Relaxed structures: Ta

In pure Ta, a fraction x of the Ta atoms was replaced by Au. Every composition used one cell of 4 atoms, and the atoms and the lattice relaxed.

Ta3Au (Fm-3m), relaxed in PBEsol (VASP):
{"group": "Fm-3m", "cell": {"a": 6.524}, "sites": [["Au", "4a", 0, 0, 0], ["Ta", "4b", 0, 0, 0.5], ["Ta", "8c", 0.25, 0.25, 0.25]]}

Ta3Au (Fm-3m), relaxed in PBE (Quantum ESPRESSO):
{"group": "Fm-3m", "cell": {"a": 6.596}, "sites": [["Au", "4a", 0, 0, 0], ["Ta", "4b", 0, 0, 0.5], ["Ta", "8c", 0.25, 0.25, 0.25]]}

Ta3Au (Fm-3m), relaxed in PW91 (SIESTA):
{"group": "Fm-3m", "cell": {"a": 6.6}, "sites": [["Au", "4a", 0, 0, 0], ["Ta", "4b", 0, 0, 0.5], ["Ta", "8c", 0.25, 0.25, 0.25]]}

TaAu (Pm-3m), relaxed in PBEsol (VASP):
{"group": "Pm-3m", "cell": {"a": 3.265}, "sites": [["Au", "1a", 0, 0, 0], ["Ta", "1b", 0.5, 0.5, 0.5]]}

TaAu (Pm-3m), relaxed in PW91 (SIESTA):
{"group": "Pm-3m", "cell": {"a": 3.299}, "sites": [["Au", "1a", 0, 0, 0], ["Ta", "1b", 0.5, 0.5, 0.5]]}

TaAu3 (Fm-3m), unstable to distortion according to a learned potential, relaxed in PBEsol (VASP):
{"group": "Fm-3m", "cell": {"a": 6.471}, "sites": [["Au", "4a", 0, 0, 0], ["Au", "8c", 0.25, 0.25, 0.25], ["Ta", "4b", 0, 0, 0.5]]}

TaAu3 (Fm-3m), unstable to distortion according to a learned potential, relaxed in PW91 (SIESTA):
{"group": "Fm-3m", "cell": {"a": 6.552}, "sites": [["Au", "4a", 0, 0, 0], ["Au", "8c", 0.25, 0.25, 0.25], ["Ta", "4b", 0, 0, 0.5]]}

Au (Im-3m), relaxed in PW91 (SIESTA):
{"group": "Im-3m", "cell": {"a": 3.294}, "sites": [["Au", "2a", 0, 0, 0]]}
